Relaxed structures: ZrWMo2

In ZrWMo2, every Mo atom was replaced by Ti, V or Nb. Each began in the structure of ZrWMo2, and the atoms and the lattice relaxed within its symmetry.

ZrWMo2 (Fm-3m), relaxed in r2SCAN (our DFT code):
{"group": "Fm-3m", "cell": {"a": 6.457}, "sites": [["Mo", "8c", 0.25, 0.25, 0.25], ["W", "4b", 0, 0, 0.5], ["Zr", "4a", 0, 0, 0]]}

ZrWMo2 (Fm-3m), relaxed in PBEsol (our DFT code):
{"group": "Fm-3m", "cell": {"a": 6.41}, "sites": [["Mo", "8c", 0.25, 0.25, 0.25], ["W", "4b", 0, 0, 0.5], ["Zr", "4a", 0, 0, 0]]}

ZrWMo2 (Fm-3m), relaxed in LDA (GPAW):
{"group": "Fm-3m", "cell": {"a": 6.36}, "sites": [["Mo", "8c", 0.25, 0.25, 0.25], ["W", "4b", 0, 0, 0.5], ["Zr", "4a", 0, 0, 0]]}

ZrWMo2 (Fm-3m), relaxed in MS0 (VASP):
{"group": "Fm-3m", "cell": {"a": 6.437}, "sites": [["Mo", "8c", 0.25, 0.25, 0.25], ["W", "4b", 0, 0, 0.5], ["Zr", "4a", 0, 0, 0]]}

ZrWTi2 (Fm-3m), unstable to distortion according to a learned potential, relaxed in PBEsol (our DFT code):
{"group": "Fm-3m", "cell": {"a": 6.484}, "sites": [["Ti", "8c", 0.25, 0.25, 0.25], ["W", "4b", 0, 0, 0.5], ["Zr", "4a", 0, 0, 0]]}

ZrWTi2 (Fm-3m), unstable to distortion according to a learned potential, relaxed in LDA (GPAW):
{"group": "Fm-3m", "cell": {"a": 6.414}, "sites": [["Ti", "8c", 0.25, 0.25, 0.25], ["W", "4b", 0, 0, 0.5], ["Zr", "4a", 0, 0, 0]]}

ZrWTi2 (Fm-3m), unstable to distortion according to a learned potential, relaxed in MS0 (VASP):
{"group": "Fm-3m", "cell": {"a": 6.536}, "sites": [["Ti", "8c", 0.25, 0.25, 0.25], ["W", "4b", 0, 0, 0.5], ["Zr", "4a", 0, 0, 0]]}

ZrWV2 (Fm-3m), relaxed in PBEsol (our DFT code):
{"group": "Fm-3m", "cell": {"a": 6.284}, "sites": [["V", "8c", 0.25, 0.25, 0.25], ["W", "4b", 0, 0, 0.5], ["Zr", "4a", 0, 0, 0]]}

ZrWV2 (Fm-3m), relaxed in LDA (GPAW):
{"group": "Fm-3m", "cell": {"a": 6.226}, "sites": [["V", "8c", 0.25, 0.25, 0.25], ["W", "4b", 0, 0, 0.5], ["Zr", "4a", 0, 0, 0]]}

ZrWV2 (Fm-3m), relaxed in MS0 (VASP):
{"group": "Fm-3m", "cell": {"a": 6.319}, "sites": [["V", "8c", 0.25, 0.25, 0.25], ["W", "4b", 0, 0, 0.5], ["Zr", "4a", 0, 0, 0]]}

ZrWNb2 (Fm-3m), relaxed in PBEsol (our DFT code):
{"group": "Fm-3m", "cell": {"a": 6.569}, "sites": [["Nb", "8c", 0.25, 0.25, 0.25], ["W", "4b", 0, 0, 0.5], ["Zr", "4a", 0, 0, 0]]}

ZrWNb2 (Fm-3m), relaxed in LDA (GPAW):
{"group": "Fm-3m", "cell": {"a": 6.508}, "sites": [["Nb", "8c", 0.25, 0.25, 0.25], ["W", "4b", 0, 0, 0.5], ["Zr", "4a", 0, 0, 0]]}

ZrWNb2 (Fm-3m), relaxed in MS0 (VASP):
{"group": "Fm-3m", "cell": {"a": 6.595}, "sites": [["Nb", "8c", 0.25, 0.25, 0.25], ["W", "4b", 0, 0, 0.5], ["Zr", "4a", 0, 0, 0]]}

ZrWNb2 (Fm-3m), held on the lattice of ZrWMo2, relaxed in r2SCAN (our DFT code):
{"group": "Fm-3m", "cell": {"a": 6.457}, "sites": [["Nb", "8c", 0.25, 0.25, 0.25], ["W", "4b", 0, 0, 0.5], ["Zr", "4a", 0, 0, 0]]}

ZrWNb2 (Fm-3m), held on the lattice of ZrWMo2, relaxed in PBEsol (our DFT code):
{"group": "Fm-3m", "cell": {"a": 6.41}, "sites": [["Nb", "8c", 0.25, 0.25, 0.25], ["W", "4b", 0, 0, 0.5], ["Zr", "4a", 0, 0, 0]]}

ZrWNb2 (Fm-3m), held on the lattice of ZrWMo2, relaxed in LDA (GPAW):
{"group": "Fm-3m", "cell": {"a": 6.36}, "sites": [["Nb", "8c", 0.25, 0.25, 0.25], ["W", "4b", 0, 0, 0.5], ["Zr", "4a", 0, 0, 0]]}

ZrWNb2 (Fm-3m), held on the lattice of ZrWMo2, relaxed in MS0 (VASP):
{"group": "Fm-3m", "cell": {"a": 6.437}, "sites": [["Nb", "8c", 0.25, 0.25, 0.25], ["W", "4b", 0, 0, 0.5], ["Zr", "4a", 0, 0, 0]]}
